Relaxed structures: GaAlNP

Films of GaAlNP with (11-20) faces were cut to different thicknesses. Each has the bulk's composition, and bare surfaces. The in-plane lattice was held at the bulk's, and all atoms relaxed.

The (11-20) surface of GaAlNP (P3m1), 8.6 Å film, relaxed in PBEsol (VASP):
20
Lattice="5.8016 0 0 0 5.9912 0 0 0 19.918" pbc="T T F"
P 0.739 2.799 5.944
Ga 5.503 4.686 6.643
N 3.681 4.827 6.993
Al 2.769 3.252 7.09
Ga 5.61 2.109 8.021
P 0.815 0.061 8.085
Al 3.215 0.054 8.33
N 3.617 2.024 8.326
P 0.792 3.022 9.959
Al 3.264 3.083 9.959
N 3.661 5.076 9.959
Ga 5.652 5.114 9.959
Al 3.215 0.054 11.588
N 3.617 2.024 11.592
P 0.815 0.061 11.834
Ga 5.61 2.109 11.897
Al 2.769 3.252 12.828
N 3.681 4.827 12.925
Ga 5.503 4.686 13.275
P 0.739 2.799 13.974
